Relaxed structures: Sc6AlN7

One point defect at a time was put into Sc6AlN7: N vacancy (next to 1 Al and 5 Sc); Sc vacancy; N interstitial. The perfect cell has 28 atoms. Its lattice was held, and the atoms relaxed.

Sc6AlN7 (R-3), relaxed in r2SCAN+D3(BJ)-ATM:
{"group": "R-3", "cell": {"a": 8.295, "c": 7.679}, "sites": [["Al", "3b", 0, 0, 0.5], ["N", "3a", 0, 0, 0], ["N", "18f", 0.0464, 0.8149, 0.6621], ["Sc", "18f", 0.0483, 0.8092, 0.1681]]}

A neutral N vacancy (next to 1 Al and 5 Sc) in Sc6AlN7 (R-3), 28-atom cell, relaxed in r2SCAN:
27
Lattice="4.1551 2.399 -5.1324 -4.1551 2.399 -5.1324 0 4.7979 5.1324" pbc="T T T"
Al 0.113 4.782 -6.359
N -1.155 3.483 -5.188
N 1.724 4.461 -5.169
N -0.589 6.476 -5.164
N 4.15 2.412 -5.124
Sc 0.513 3.091 -3.913
Sc 3.598 4.169 -3.865
Sc -1.789 5.149 -3.868
Sc -1.164 8.17 -3.867
Sc -2.388 2.035 -3.831
Sc 1.214 6.162 -3.848
N -0.561 1.657 -2.615
N 0.006 4.785 -2.569
N 2.992 5.848 -2.595
N -2.427 6.879 -2.605
N -3.023 3.72 -2.521
N 0.561 7.947 -2.528
Sc 1.164 1.33 -1.265
Sc -1.175 3.434 -1.287
Sc -3.561 5.459 -1.297
Sc -0.613 6.515 -1.291
Sc 2.371 7.541 -1.279
Sc 1.764 4.5 -1.235
N 0.581 3.11 0.024
N -1.722 5.13 0.041
N 1.156 6.123 0.04
Al -0.005 4.841 1.295

A neutral N vacancy (next to 1 Al and 5 Sc) in Sc6AlN7 (R-3), 28-atom cell, relaxed in PBEsol:
27
Lattice="4.1325 2.3859 -5.1022 -4.1325 2.3859 -5.1022 0 4.7718 5.1022" pbc="T T T"
Al 0.102 4.759 -6.326
N -1.152 3.458 -5.152
N 1.721 4.435 -5.132
N -0.589 6.446 -5.13
Sc 0.51 3.076 -3.89
Sc -2.373 2.025 -3.812
Sc 3.578 4.147 -3.845
Sc -1.781 5.118 -3.841
Sc 1.207 6.129 -3.823
Sc -1.154 8.123 -3.845
N -0.559 1.654 -2.595
N 0.008 4.757 -2.554
N 2.974 5.812 -2.576
N -2.408 6.842 -2.585
N -3.004 3.707 -2.512
N 0.559 7.899 -2.519
Sc 1.155 1.324 -1.255
Sc -1.169 3.412 -1.283
Sc -3.538 5.431 -1.286
Sc -0.611 6.478 -1.286
Sc 2.356 7.499 -1.268
Sc 1.757 4.479 -1.229
N -0.003 0.015 0.007
N 0.579 3.09 0.022
N -1.718 5.102 0.035
N 1.154 6.094 0.035
Al -0.005 4.808 1.286

A neutral N vacancy (next to 1 Al and 5 Sc) in Sc6AlN7 (R-3), 28-atom cell, relaxed in r2SCAN+D3(BJ)-ATM:
27
Lattice="4.1475 2.3945 -5.1194 -4.1475 2.3945 -5.1194 0 4.7891 5.1194" pbc="T T T"
Al 0.111 4.774 -6.343
N -1.153 3.477 -5.176
N 1.721 4.452 -5.155
N -0.587 6.463 -5.152
N 4.143 2.407 -5.111
Sc 0.513 3.085 -3.902
Sc 3.59 4.159 -3.855
Sc -1.786 5.139 -3.857
Sc -1.162 8.156 -3.856
Sc -2.383 2.032 -3.822
Sc 1.211 6.151 -3.838
N -0.56 1.655 -2.608
N 0.007 4.776 -2.563
N 2.987 5.838 -2.589
N -2.423 6.867 -2.598
N -3.018 3.713 -2.514
N 0.56 7.932 -2.521
Sc 1.162 1.329 -1.263
Sc -1.173 3.427 -1.283
Sc -3.554 5.45 -1.293
Sc -0.612 6.503 -1.288
Sc 2.366 7.526 -1.276
Sc 1.762 4.491 -1.234
N 0.58 3.105 0.024
N -1.718 5.121 0.04
N 1.154 6.112 0.04
Al -0.005 4.83 1.291

A neutral Sc vacancy in Sc6AlN7 (R-3), 28-atom cell, relaxed in r2SCAN:
27
Lattice="4.1551 2.399 -5.1324 -4.1551 2.399 -5.1324 0 4.7979 5.1324" pbc="T T T"
Al -0.072 4.758 -6.415
N 1.778 4.472 -5.164
N -0.573 6.422 -5.189
N -1.018 3.454 -5.119
Sc -2.399 2.08 -3.909
Sc 3.601 4.144 -3.898
Sc -1.788 5.092 -3.935
Sc 1.194 6.171 -3.869
Sc 0.635 3.021 -3.782
Sc -1.24 8.218 -3.764
N -0.667 1.656 -2.683
N -2.405 6.766 -2.669
N 2.522 2.801 -2.569
N -2.983 3.749 -2.574
N 0.022 4.782 -2.555
N 2.984 5.881 -2.582
N 0.558 7.922 -2.52
Sc -1.162 3.4 -1.287
Sc 1.781 4.41 -1.265
Sc -3.565 5.52 -1.303
Sc -0.631 6.548 -1.272
Sc 2.415 7.563 -1.3
N -1.807 5.159 -0.012
N 0.52 3.305 0.144
N 1.155 6.134 0.054
N 4.064 7.109 0.074
Al 0.042 4.831 1.368

A neutral Sc vacancy in Sc6AlN7 (R-3), 28-atom cell, relaxed in PBEsol:
27
Lattice="4.1325 2.3859 -5.1022 -4.1325 2.3859 -5.1022 0 4.7718 5.1022" pbc="T T T"
Al -0.056 4.738 -6.379
N -0.572 6.396 -5.152
N -1.018 3.429 -5.083
N 1.766 4.447 -5.132
Sc -2.383 2.07 -3.885
Sc 3.578 4.119 -3.876
Sc -1.78 5.064 -3.908
Sc 0.632 3.005 -3.76
Sc 1.186 6.139 -3.843
Sc -1.231 8.17 -3.749
N -0.667 1.657 -2.655
N 2.499 2.785 -2.561
N -2.969 3.729 -2.557
N 2.965 5.844 -2.562
N -2.384 6.728 -2.646
N 0.022 4.756 -2.54
N 0.559 7.872 -2.512
Sc -1.155 3.378 -1.282
Sc 1.773 4.387 -1.262
Sc -3.542 5.49 -1.294
Sc -0.627 6.512 -1.269
Sc 2.398 7.517 -1.29
N -1.792 5.129 -0.009
N 1.151 6.105 0.047
N 0.521 3.279 0.137
N 4.043 7.072 0.074
Al 0.028 4.808 1.352

A neutral Sc vacancy in Sc6AlN7 (R-3), 28-atom cell, relaxed in r2SCAN+D3(BJ)-ATM:
27
Lattice="4.1475 2.3945 -5.1194 -4.1475 2.3945 -5.1194 0 4.7891 5.1194" pbc="T T T"
Al -0.068 4.75 -6.399
N 1.772 4.464 -5.151
N -0.572 6.412 -5.175
N -1.019 3.448 -5.107
Sc -2.394 2.077 -3.899
Sc 3.594 4.136 -3.889
Sc -1.785 5.082 -3.925
Sc 1.192 6.16 -3.859
Sc 0.635 3.015 -3.772
Sc -1.238 8.202 -3.755
N -0.664 1.654 -2.674
N -2.402 6.754 -2.661
N 2.516 2.794 -2.562
N -2.978 3.741 -2.566
N 2.978 5.87 -2.575
N 0.022 4.773 -2.549
N 0.558 7.908 -2.515
Sc -1.159 3.393 -1.284
Sc 1.779 4.402 -1.262
Sc -3.558 5.51 -1.3
Sc -0.631 6.536 -1.27
Sc 2.41 7.548 -1.297
N -1.8 5.149 -0.01
N 0.52 3.296 0.142
N 1.152 6.123 0.053
N 4.057 7.098 0.073
Al 0.038 4.824 1.362

A neutral N interstitial in Sc6AlN7 (R-3), 28-atom cell, relaxed in r2SCAN:
29
Lattice="4.1551 2.399 -5.1324 -4.1551 2.399 -5.1324 0 4.7979 5.1324" pbc="T T T"
Al 0.003 4.791 -6.484
N -1.105 3.46 -5.229
N 1.774 4.475 -5.214
N -0.569 6.443 -5.23
Sc -2.404 2.067 -3.924
Sc 0.61 3.133 -3.943
Sc 3.57 4.072 -3.887
Sc -1.742 5.122 -3.913
Sc 1.217 6.178 -3.916
Sc -1.171 8.202 -3.912
N -0.583 1.682 -2.688
N 2.465 2.715 -2.606
N -2.984 3.678 -2.58
N 0.007 4.783 -2.627
N -2.258 6.856 -2.565
N 0.608 7.931 -2.605
N 2.87 5.808 -2.528
Sc 1.26 1.291 -1.428
Sc -1.229 3.414 -1.384
Sc 1.818 4.443 -1.367
Sc -3.564 5.491 -1.399
Sc -0.564 6.527 -1.365
Sc 2.37 7.529 -1.354
N 0.641 2.887 -0.326
N -1.723 5.154 -0.033
N 1.154 6.156 0
N 0.447 3.49 0.833
Al -0.129 5.184 1.15
N 0.011 4.753 5.051

A neutral N interstitial in Sc6AlN7 (R-3), 28-atom cell, relaxed in PBEsol:
29
Lattice="4.1325 2.3859 -5.1022 -4.1325 2.3859 -5.1022 0 4.7718 5.1022" pbc="T T T"
Al 0.007 4.761 -6.446
N -1.104 3.431 -5.195
N 1.765 4.451 -5.181
N -0.567 6.411 -5.199
Sc -2.388 2.059 -3.904
Sc 0.609 3.113 -3.917
Sc 3.547 4.044 -3.869
Sc -1.728 5.088 -3.888
Sc 1.208 6.148 -3.891
Sc -1.165 8.156 -3.893
N -0.585 1.692 -2.656
N 2.445 2.699 -2.594
N -2.965 3.663 -2.572
N 0.011 4.759 -2.61
N -2.256 6.816 -2.562
N 0.604 7.883 -2.593
N 2.864 5.786 -2.525
Sc 1.252 1.284 -1.419
Sc -1.221 3.396 -1.375
Sc 1.812 4.423 -1.364
Sc -3.541 5.458 -1.386
Sc -0.563 6.485 -1.355
Sc 2.354 7.489 -1.343
N 0.644 2.869 -0.32
N -1.721 5.127 -0.038
N 1.152 6.125 -0.008
N 0.444 3.467 0.826
Al -0.129 5.153 1.171
N 0.01 4.728 5.019

A neutral N interstitial in Sc6AlN7 (R-3), 28-atom cell, relaxed in r2SCAN+D3(BJ)-ATM:
29
Lattice="4.1475 2.3945 -5.1194 -4.1475 2.3945 -5.1194 0 4.7891 5.1194" pbc="T T T"
Al 0.004 4.782 -6.467
N -1.103 3.453 -5.216
N 1.769 4.467 -5.201
N -0.567 6.431 -5.218
Sc -2.399 2.064 -3.914
Sc 0.61 3.127 -3.931
Sc 3.563 4.065 -3.879
Sc -1.739 5.111 -3.904
Sc 1.214 6.168 -3.906
Sc -1.169 8.186 -3.903
N -0.582 1.68 -2.68
N 2.461 2.709 -2.599
N -2.979 3.671 -2.574
N 0.007 4.774 -2.62
N -2.256 6.843 -2.561
N 0.606 7.917 -2.598
N 2.865 5.799 -2.523
Sc 1.257 1.288 -1.425
Sc -1.226 3.409 -1.379
Sc 1.815 4.436 -1.363
Sc -3.557 5.48 -1.396
Sc -0.563 6.514 -1.361
Sc 2.365 7.516 -1.35
N 0.641 2.88 -0.326
N -1.72 5.145 -0.033
N 1.152 6.145 0
N 0.445 3.484 0.83
Al -0.128 5.174 1.151
N 0.011 4.745 5.038
